Relaxed structures: Nb3CrAl2B2

In Nb3CrAl2B2, every Cr atom was replaced by Mo or W. Each began in the structure of Nb3CrAl2B2, and the atoms and the lattice relaxed within its symmetry.

Nb3CrAl2B2 (P3m1), relaxed in r2SCAN (our DFT code):
{"group": "P3m1", "cell": {"a": 3.125, "c": 13.559}, "sites": [["Al", "1a", 0, 0, 0.6878], ["Al", "1b", "1/3", "2/3", 0.1669], ["B", "1c", "2/3", "1/3", 0.4276], ["B", "1c", "2/3", "1/3", 0.9033], ["Cr", "1b", "1/3", "2/3", 0.8318], ["Nb", "1a", 0, 0, 0.0015], ["Nb", "1a", 0, 0, 0.3325], ["Nb", "1b", "1/3", "2/3", 0.5229]]}

Nb3CrAl2B2 (P3m1), relaxed in LDA (GPAW):
{"group": "P3m1", "cell": {"a": 3.087, "c": 13.36}, "sites": [["Al", "1a", 0, 0, 0.6878], ["Al", "1b", "1/3", "2/3", 0.1669], ["B", "1c", "2/3", "1/3", 0.4277], ["B", "1c", "2/3", "1/3", 0.9035], ["Cr", "1b", "1/3", "2/3", 0.8314], ["Nb", "1a", 0, 0, 0.0014], ["Nb", "1a", 0, 0, 0.3324], ["Nb", "1b", "1/3", "2/3", 0.5231]]}

Nb3CrAl2B2 (P3m1), relaxed in TPSS (VASP):
{"group": "P3m1", "cell": {"a": 3.13, "c": 13.525}, "sites": [["Al", "1a", 0, 0, 0.6882], ["Al", "1b", "1/3", "2/3", 0.1668], ["B", "1c", "2/3", "1/3", 0.4279], ["B", "1c", "2/3", "1/3", 0.9024], ["Cr", "1b", "1/3", "2/3", 0.8311], ["Nb", "1a", 0, 0, 0.002], ["Nb", "1a", 0, 0, 0.3318], ["Nb", "1b", "1/3", "2/3", 0.5242]]}

Nb3CrAl2B2 (P3m1), relaxed in MS-B86bl (VASP):
{"group": "P3m1", "cell": {"a": 3.126, "c": 13.551}, "sites": [["Al", "1a", 0, 0, 0.688], ["Al", "1b", "1/3", "2/3", 0.1668], ["B", "1c", "2/3", "1/3", 0.4277], ["B", "1c", "2/3", "1/3", 0.9034], ["Cr", "1b", "1/3", "2/3", 0.8317], ["Nb", "1a", 0, 0, 0.0013], ["Nb", "1a", 0, 0, 0.3328], ["Nb", "1b", "1/3", "2/3", 0.5227]]}

Nb3CrAl2B2 (P3m1), relaxed in HISS (our DFT code):
{"group": "P3m1", "cell": {"a": 3.12, "c": 13.267}, "sites": [["Al", "1a", 0, 0, 0.6899], ["Al", "1b", "1/3", "2/3", 0.1662], ["B", "1c", "2/3", "1/3", 0.4296], ["B", "1c", "2/3", "1/3", 0.8994], ["Cr", "1b", "1/3", "2/3", 0.8288], ["Nb", "1a", 0, 0, 0.0004], ["Nb", "1a", 0, 0, 0.3341], ["Nb", "1b", "1/3", "2/3", 0.5258]]}

Nb3MoAl2B2 (P3m1), relaxed in PBEsol (our DFT code):
{"group": "P3m1", "cell": {"a": 3.139, "c": 13.72}, "sites": [["Al", "1a", 0, 0, 0.6784], ["Al", "1b", "1/3", "2/3", 0.1696], ["B", "1c", "2/3", "1/3", 0.4242], ["B", "1c", "2/3", "1/3", 0.9148], ["Mo", "1b", "1/3", "2/3", 0.8305], ["Nb", "1a", 0, 0, 0.0082], ["Nb", "1a", 0, 0, 0.3314], ["Nb", "1b", "1/3", "2/3", 0.5172]]}

Nb3MoAl2B2 (P3m1), relaxed in LDA (GPAW):
{"group": "P3m1", "cell": {"a": 3.117, "c": 13.599}, "sites": [["Al", "1a", 0, 0, 0.6782], ["Al", "1b", "1/3", "2/3", 0.1697], ["B", "1c", "2/3", "1/3", 0.4242], ["B", "1c", "2/3", "1/3", 0.915], ["Mo", "1b", "1/3", "2/3", 0.8303], ["Nb", "1a", 0, 0, 0.0084], ["Nb", "1a", 0, 0, 0.3314], ["Nb", "1b", "1/3", "2/3", 0.5172]]}

Nb3MoAl2B2 (P3m1), relaxed in TPSS (VASP):
{"group": "P3m1", "cell": {"a": 3.158, "c": 13.785}, "sites": [["Al", "1a", 0, 0, 0.6785], ["Al", "1b", "1/3", "2/3", 0.1696], ["B", "1c", "2/3", "1/3", 0.4243], ["B", "1c", "2/3", "1/3", 0.9144], ["Mo", "1b", "1/3", "2/3", 0.8299], ["Nb", "1a", 0, 0, 0.0089], ["Nb", "1a", 0, 0, 0.3307], ["Nb", "1b", "1/3", "2/3", 0.5181]]}

Nb3MoAl2B2 (P3m1), relaxed in MS-B86bl (VASP):
{"group": "P3m1", "cell": {"a": 3.153, "c": 13.814}, "sites": [["Al", "1a", 0, 0, 0.6786], ["Al", "1b", "1/3", "2/3", 0.1695], ["B", "1c", "2/3", "1/3", 0.4241], ["B", "1c", "2/3", "1/3", 0.915], ["Mo", "1b", "1/3", "2/3", 0.8308], ["Nb", "1a", 0, 0, 0.0078], ["Nb", "1a", 0, 0, 0.3317], ["Nb", "1b", "1/3", "2/3", 0.5167]]}

Nb3MoAl2B2 (P3m1), relaxed in HSE06 (our DFT code):
{"group": "P3m1", "cell": {"a": 3.145, "c": 13.701}, "sites": [["Al", "1a", 0, 0, 0.6791], ["Al", "1b", "1/3", "2/3", 0.1692], ["B", "1c", "2/3", "1/3", 0.4242], ["B", "1c", "2/3", "1/3", 0.9144], ["Mo", "1b", "1/3", "2/3", 0.8304], ["Nb", "1a", 0, 0, 0.0082], ["Nb", "1a", 0, 0, 0.3316], ["Nb", "1b", "1/3", "2/3", 0.5172]]}

Nb3MoAl2B2 (P3m1), relaxed in HISS (our DFT code):
{"group": "P3m1", "cell": {"a": 3.135, "c": 13.675}, "sites": [["Al", "1a", 0, 0, 0.6792], ["Al", "1b", "1/3", "2/3", 0.1692], ["B", "1c", "2/3", "1/3", 0.4242], ["B", "1c", "2/3", "1/3", 0.9142], ["Mo", "1b", "1/3", "2/3", 0.8305], ["Nb", "1a", 0, 0, 0.0082], ["Nb", "1a", 0, 0, 0.3317], ["Nb", "1b", "1/3", "2/3", 0.5171]]}

Nb3WAl2B2 (P3m1), relaxed in PBEsol (our DFT code):
{"group": "P3m1", "cell": {"a": 3.131, "c": 13.771}, "sites": [["Al", "1a", 0, 0, 0.6772], ["Al", "1b", "1/3", "2/3", 0.1697], ["B", "1c", "2/3", "1/3", 0.4239], ["B", "1c", "2/3", "1/3", 0.9162], ["Nb", "1a", 0, 0, 0.0086], ["Nb", "1a", 0, 0, 0.3312], ["Nb", "1b", "1/3", "2/3", 0.5168], ["W", "1b", "1/3", "2/3", 0.8306]]}

Nb3WAl2B2 (P3m1), relaxed in LDA (GPAW):
{"group": "P3m1", "cell": {"a": 3.11, "c": 13.645}, "sites": [["Al", "1a", 0, 0, 0.6771], ["Al", "1b", "1/3", "2/3", 0.1698], ["B", "1c", "2/3", "1/3", 0.4238], ["B", "1c", "2/3", "1/3", 0.9163], ["Nb", "1a", 0, 0, 0.0088], ["Nb", "1a", 0, 0, 0.3312], ["Nb", "1b", "1/3", "2/3", 0.5168], ["W", "1b", "1/3", "2/3", 0.8305]]}

Nb3WAl2B2 (P3m1), relaxed in TPSS (VASP):
{"group": "P3m1", "cell": {"a": 3.148, "c": 13.832}, "sites": [["Al", "1a", 0, 0, 0.6776], ["Al", "1b", "1/3", "2/3", 0.1696], ["B", "1c", "2/3", "1/3", 0.424], ["B", "1c", "2/3", "1/3", 0.9154], ["Nb", "1a", 0, 0, 0.009], ["Nb", "1a", 0, 0, 0.3304], ["Nb", "1b", "1/3", "2/3", 0.5179], ["W", "1b", "1/3", "2/3", 0.8303]]}

Nb3WAl2B2 (P3m1), relaxed in MS-B86bl (VASP):
{"group": "P3m1", "cell": {"a": 3.145, "c": 13.856}, "sites": [["Al", "1a", 0, 0, 0.6778], ["Al", "1b", "1/3", "2/3", 0.1696], ["B", "1c", "2/3", "1/3", 0.4239], ["B", "1c", "2/3", "1/3", 0.9161], ["Nb", "1a", 0, 0, 0.0079], ["Nb", "1a", 0, 0, 0.3316], ["Nb", "1b", "1/3", "2/3", 0.5166], ["W", "1b", "1/3", "2/3", 0.8308]]}

Nb3WAl2B2 (P3m1), relaxed in HSE06 (our DFT code):
{"group": "P3m1", "cell": {"a": 3.138, "c": 13.755}, "sites": [["Al", "1a", 0, 0, 0.6777], ["Al", "1b", "1/3", "2/3", 0.1694], ["B", "1c", "2/3", "1/3", 0.4238], ["B", "1c", "2/3", "1/3", 0.9161], ["Nb", "1a", 0, 0, 0.0089], ["Nb", "1a", 0, 0, 0.3314], ["Nb", "1b", "1/3", "2/3", 0.5166], ["W", "1b", "1/3", "2/3", 0.8304]]}

Nb3WAl2B2 (P3m1), relaxed in HISS (our DFT code):
{"group": "P3m1", "cell": {"a": 3.128, "c": 13.732}, "sites": [["Al", "1a", 0, 0, 0.6777], ["Al", "1b", "1/3", "2/3", 0.1694], ["B", "1c", "2/3", "1/3", 0.4238], ["B", "1c", "2/3", "1/3", 0.916], ["Nb", "1a", 0, 0, 0.0087], ["Nb", "1a", 0, 0, 0.3315], ["Nb", "1b", "1/3", "2/3", 0.5166], ["W", "1b", "1/3", "2/3", 0.8306]]}
